Relaxed structures: BaNi2P2

Biaxial strain was applied to BaNi2P2 in the (001) plane. Positive strain is tensile. Indices refer to the conventional cell of the ordered crystal (I4/mmm). The atoms and the rest of the lattice relaxed, so that the only stress is the imposed one.

BaNi2P2 (I4/mmm), -2% biaxial strain in the (001) plane, relaxed in PBE (VASP):
{"group": "I4/mmm", "cell": {"a": 3.875, "c": 12.256}, "sites": [["Ba", "2a", 0, 0, 0], ["Ni", "4d", 0, 0.5, 0.25], ["P", "4e", 0, 0, 0.3426]]}

BaNi2P2 (I4/mmm), -1% biaxial strain in the (001) plane, relaxed in PBE (VASP):
{"group": "I4/mmm", "cell": {"a": 3.914, "c": 12.102}, "sites": [["Ba", "2a", 0, 0, 0], ["Ni", "4d", 0, 0.5, 0.25], ["P", "4e", 0, 0, 0.3415]]}

BaNi2P2 (I4/mmm), +1% biaxial strain in the (001) plane, relaxed in PBE (VASP):
{"group": "I4/mmm", "cell": {"a": 3.993, "c": 11.833}, "sites": [["Ba", "2a", 0, 0, 0], ["Ni", "4d", 0, 0.5, 0.25], ["P", "4e", 0, 0, 0.3395]]}

BaNi2P2 (I4/mmm), +2% biaxial strain in the (001) plane, relaxed in PBE (VASP) (doubtful):
{"group": "I4/mmm", "cell": {"a": 4.033, "c": 11.708}, "sites": [["Ba", "2a", 0, 0, 0], ["Ni", "4d", 0, 0.5, 0.25], ["P", "4e", 0, 0, 0.3384]]}

BaNi2P2 (I4/mmm), +2% biaxial strain in the (001) plane, other dimensions held, relaxed in PBE (VASP):
{"group": "I4/mmm", "cell": {"a": 4.033, "c": 11.963}, "sites": [["Ba", "2a", 0, 0, 0], ["Ni", "4d", 0, 0.5, 0.25], ["P", "4e", 0, 0, 0.3374]]}
